Relaxed structures: TiO2

In TiO2, every Ti atom was replaced by Zr or Hf. Each began in the structure of TiO2, and the atoms and the lattice relaxed within its symmetry.

TiO2 (C2/m), relaxed in optB88-vdW (SIESTA):
{"group": "C2/m", "cell": {"a": 12.27, "b": 3.747, "c": 6.611, "beta": 107.08}, "sites": [["O", "4i", 0.0584, 0, 0.3709], ["O", "4i", 0.1313, 0, 0.0036], ["O", "4i", 0.1387, 0.5, 0.7069], ["O", "4i", 0.2357, 0.5, 0.3478], ["Ti", "4i", 0.1005, 0, 0.7108], ["Ti", "4i", 0.1936, 0, 0.2828]]}

ZrO2 (C2/m), relaxed in optB88-vdW (SIESTA):
{"group": "C2/m", "cell": {"a": 13.347, "b": 3.996, "c": 7.113, "beta": 107.28}, "sites": [["O", "4i", 0.0588, 0, 0.3788], ["O", "4i", 0.1274, 0, 0.0043], ["O", "4i", 0.1448, 0.5, 0.7115], ["O", "4i", 0.2393, 0.5, 0.3541], ["Zr", "4i", 0.1009, 0, 0.7128], ["Zr", "4i", 0.1915, 0, 0.2871]]}

HfO2 (C2/m), relaxed in optB88-vdW (SIESTA):
{"group": "C2/m", "cell": {"a": 13.203, "b": 3.973, "c": 7.04, "beta": 107.2}, "sites": [["Hf", "4i", 0.1008, 0, 0.7122], ["Hf", "4i", 0.1923, 0, 0.2871], ["O", "4i", 0.059, 0, 0.3782], ["O", "4i", 0.1285, 0, 0.0038], ["O", "4i", 0.1439, 0.5, 0.7089], ["O", "4i", 0.2389, 0.5, 0.3535]]}

ZrO2 (C2/m), held on the lattice of TiO2, relaxed in r2SCAN (VASP):
{"group": "C2/m", "cell": {"a": 12.213, "b": 3.744, "c": 6.56, "beta": 106.98}, "sites": [["O", "4i", 0.0611, 0, 0.395], ["O", "4i", 0.0917, 0, 0.0067], ["O", "4i", 0.1559, 0.5, 0.7852], ["O", "4i", 0.2374, 0.5, 0.3563], ["Zr", "4i", 0.1037, 0, 0.7255], ["Zr", "4i", 0.1887, 0, 0.2784]]}

ZrO2 (C2/m), held on the lattice of TiO2, relaxed in optB88-vdW (SIESTA):
{"group": "C2/m", "cell": {"a": 12.27, "b": 3.747, "c": 6.611, "beta": 107.08}, "sites": [["O", "4i", 0.0606, 0, 0.3948], ["O", "4i", 0.0897, 0, 0.0032], ["O", "4i", 0.1586, 0.5, 0.792], ["O", "4i", 0.2363, 0.5, 0.3577], ["Zr", "4i", 0.1051, 0, 0.7246], ["Zr", "4i", 0.1869, 0, 0.2747]]}
